Relaxed structures: TaNbN2

Biaxial strain was applied to TaNbN2 in the (0001) plane. Positive strain is tensile. The atoms and the rest of the lattice relaxed, so that the only stress is the imposed one.

TaNbN2 (P-6m2), -1.5% biaxial strain in the (0001) plane, relaxed in PBEsol (VASP):
{"group": "P-6m2", "cell": {"a": 2.908, "c": 5.583}, "sites": [["N", "2i", "2/3", "1/3", 0.2508], ["Nb", "1a", 0, 0, 0], ["Ta", "1d", "1/3", "2/3", 0.5]]}

TaNbN2 (P-6m2), +1.5% biaxial strain in the (0001) plane, relaxed in PBEsol (VASP):
{"group": "P-6m2", "cell": {"a": 2.996, "c": 5.491}, "sites": [["N", "2i", "2/3", "1/3", 0.2514], ["Nb", "1a", 0, 0, 0], ["Ta", "1d", "1/3", "2/3", 0.5]]}

TaNbN2 (P-6m2), +3% biaxial strain in the (0001) plane, relaxed in PBEsol (VASP):
{"group": "P-6m2", "cell": {"a": 3.041, "c": 5.446}, "sites": [["N", "2i", "2/3", "1/3", 0.2517], ["Nb", "1a", 0, 0, 0], ["Ta", "1d", "1/3", "2/3", 0.5]]}

TaNbN2 (P-6m2), +3% biaxial strain in the (0001) plane, other dimensions held, relaxed in PBEsol (VASP):
{"group": "P-6m2", "cell": {"a": 3.041, "c": 5.536}, "sites": [["N", "2i", "2/3", "1/3", 0.2518], ["Nb", "1a", 0, 0, 0], ["Ta", "1d", "1/3", "2/3", 0.5]]}
